Relaxed structures: MgZnSn2O6

In MgZnSn2O6, one Zn atom in 4 was replaced by Al or Ga. All runs used one cell of 40 atoms, in which the atoms and the lattice relaxed.

Al substituting for Zn in MgZnSn2O6 (R3), 1 in 4, relaxed in PBE (VASP):
{"group": "R3", "cell": {"a": 10.7, "c": 14.232}, "sites": [["Al", "3a", 0, 0, 0.3531], ["Mg", "3a", 0, 0, 0.643], ["Mg", "9b", 0.0015, 0.5007, 0.6434], ["O", "9b", 0.0008, 0.3487, 0.2454], ["O", "9b", 0.0018, 0.8574, 0.2538], ["O", "9b", 0.0151, 0.8319, 0.5824], ["O", "9b", 0.0202, 0.6856, 0.0852], ["O", "9b", 0.0208, 0.186, 0.0837], ["O", "9b", 0.1538, 0.0076, 0.7485], ["O", "9b", 0.1663, 0.6816, 0.58], ["O", "9b", 0.1685, 0.0123, 0.4136], ["Sn", "3a", 0, 0, 0.1434], ["Sn", "3a", 0, 0, 0.8526], ["Sn", "9b", 0.0008, 0.5016, 0.8556], ["Sn", "9b", 0.0027, 0.5019, 0.1477], ["Zn", "9b", 0.0027, 0.5018, 0.3635]]}

Ga substituting for Zn in MgZnSn2O6 (R3), 1 in 4, relaxed in PBE (VASP):
{"group": "R3", "cell": {"a": 10.729, "c": 14.295}, "sites": [["Ga", "3a", 0, 0, 0.3571], ["Mg", "3a", 0, 0, 0.6431], ["Mg", "9b", 0.0028, 0.501, 0.6429], ["O", "9b", 0.001, 0.3487, 0.2458], ["O", "9b", 0.0149, 0.8324, 0.5814], ["O", "9b", 0.0204, 0.6839, 0.0844], ["O", "9b", 0.0206, 0.1847, 0.0832], ["O", "9b", 0.1469, 0.1468, 0.2503], ["O", "9b", 0.1529, 0.0066, 0.7493], ["O", "9b", 0.1671, 0.6815, 0.5803], ["O", "9b", 0.1699, 0.4902, 0.0813], ["Sn", "3a", 0, 0, 0.1442], ["Sn", "3a", 0, 0, 0.8524], ["Sn", "9b", 0.0005, 0.501, 0.1494], ["Sn", "9b", 0.0005, 0.5011, 0.8545], ["Zn", "9b", 0.0024, 0.5017, 0.365]]}
